Crystal record: RhNiCu2 (Fm-3m)

RhNiCu2 was derived from RhNiZn2 (Fm-3m) by replacing Zn by Cu.

Method
The geometry is from r2SCAN (our DFT code, 500 eV cutoff) under symmetry constraints. Single-point runs followed with the hybrid HSE06 (our DFT code). Values from PBEsol (our DFT code) follow a separate relaxation.

Computing times, on virtual CPUs of a shared AMD EPYC server
Method | k-points | One run
r2SCAN (our DFT code) | 12×12×12 | 36 s on 1 CPU
PBEsol (our DFT code) | 12×12×12 | 24 s on 1 CPU
r2SCAN+SOC (VASP) | 12×12×12 | not given
r2SCAN (our DFT code, second run) | 12×12×12 | 25 s on 1 CPU
mBEEF (VASP) | 12×12×12 | not given
HSE06 (our DFT code) | 10×10×10 | 33 s on 8 CPUs
HSE12 (our DFT code) | 10×10×10 | 35 s on 8 CPUs
PBEsol+DMFT (w2dynamics) | 18×18×18 | not given
One run is the wall time to compute the 4-atom cell from scratch, at fixed geometry with those k-points, plus any analysis of its bands, orbitals and charges, which differs between methods. DMFT's k-points and times are for primitive cells, which can have fewer atoms, and one run covers its bands and all the iterations of its loop.

A machine-learned potential finds that this structure, once disturbed, distorts and gains at least 55 meV per atom. r2SCAN tends to overstate a metal's moments. The plasma energy is the unscreened one, from the bands' slopes on the Fermi surface, which was sampled on a fine grid of its own, and not on the k-mesh. It is not the plasmon's energy, which is shifted by transitions between bands. Among metals that have been measured, Drude fits to optical data mostly come within 10% of such values for simple and noble metals. They are up to about 40% lower for transition metals and their compounds, and lower still for strongly correlated ones. HSE06 tends to make a metal's bands too wide and its moments too large, so a GGA is often nearer to measurement. The spins were started parallel, and another order may lie lower.

Properties
Method | Formation energy (eV/atom) | Spin moment per atom (μB) | Volume per atom (Å³) | Drude plasma energy (mean over directions), in eV
r2SCAN | 0.137 | 0.35 | 11.97 | 4.99
HSE06 | n/a | 0.38 | n/a | n/a
PBEsol | 0.155 | 0.32 | 11.82 | 4.72

It has no band gap in r2SCAN, and the states at the Fermi level are mainly Ni d, Rh d and Cu d. It has none in HSE06 or HSE12 either. Dynamical mean-field theory (PBEsol+DMFT in w2dynamics; U = 8.5 eV and J = 0.93 eV on Ni d; U = 4.5 eV and J = 0.67 eV on Rh d) describes the paramagnet at 600 K. Such results depend on U and J. The paramagnet is a Fermi liquid. It has a mass enhancement of 2.0 and no large unscreened d moment.

Stability
At 0 K, PBEsol finds almost no stiffness against one strain. In r2SCAN it is unstable against its elements.

Structure
Cubic, Fm-3m (No. 225), with a = 5.764 Å
Ni 4a (0, 0, 0)
Cu 8c (1/4, 1/4, 1/4)
Rh 4b (0, 0, 1/2)